WV3O8 (C2/m)

This crystal was derived from WTi3O8 (C2/m; itself made from TiO2 by substitution) by replacing Ti by V.

The geometry is from r2SCAN (VASP, 520 eV cutoff) under symmetry constraints. Single-point runs followed with AM05+U (VASP; U = 3 eV on Ti d, U = 4 eV on V d). Values from PBEsol (Quantum ESPRESSO) follow a separate relaxation.

Computing times, on virtual CPUs of a shared Intel Xeon server
Method | k-points | One run
r2SCAN (VASP) | 6×6×7 | not given
PBEsol (Quantum ESPRESSO) | 6×6×7 | 2.6 min on 16 CPUs
AM05+U (VASP) | 6×6×7 | not given
SCAN (VASP) | 6×6×7 | not given
HSE06 (VASP) | 4×4×4 | not given
One run is the wall time to compute the 12-atom cell from scratch, at fixed geometry with those k-points, plus any analysis of its bands, orbitals and charges, which differs between methods.

A machine-learned potential finds that this structure, once disturbed, distorts and gains at least 5 meV per atom. r2SCAN tends to overstate a metal's moments. r2SCAN often misses the gap of magnetic compounds like this one. The density of states is a broadened average over interpolated bands, and can be 20% or more from the value at the Fermi level itself. The spins were started parallel, and another order may lie lower.

data_WV3O8
_symmetry_space_group_name_H-M 'C2/m'
_symmetry_Int_Tables_number 12
_cell_length_a 9.248
_cell_length_b 5.833
_cell_length_c 4.618
_cell_angle_alpha 90
_cell_angle_beta 90.9
_cell_angle_gamma 90
loop_
_atom_site_label
_atom_site_fract_x
_atom_site_fract_y
_atom_site_fract_z
O1 0.1482 0 0.2994
O2 0.401 0.2406 0.2007
O3 0.6509 0 0.2941
V1 0.25 0.25 0.5
V2 0 0 0
W1 0 0.5 0

Formation energy (eV/atom): r2SCAN gives −2.592, PBEsol gives −2.354
Spin moment per atom (μB): r2SCAN gives 0.42, PBEsol gives 0.38, AM05+U gives 0.42
Volume per atom (Å³): r2SCAN gives 10.38, PBEsol gives 10.13
Density of states within 0.4 eV of E_F (states/eV per atom): r2SCAN gives 0.36, PBEsol gives 0.54, AM05+U gives 0.16

It has no band gap in r2SCAN, and the states at the Fermi level are mainly V d.

At 0 K, the machine-learned potential MACE-MPA-0 finds it unstable, with imaginary vibration at the zone centre (down to 314i cm⁻¹).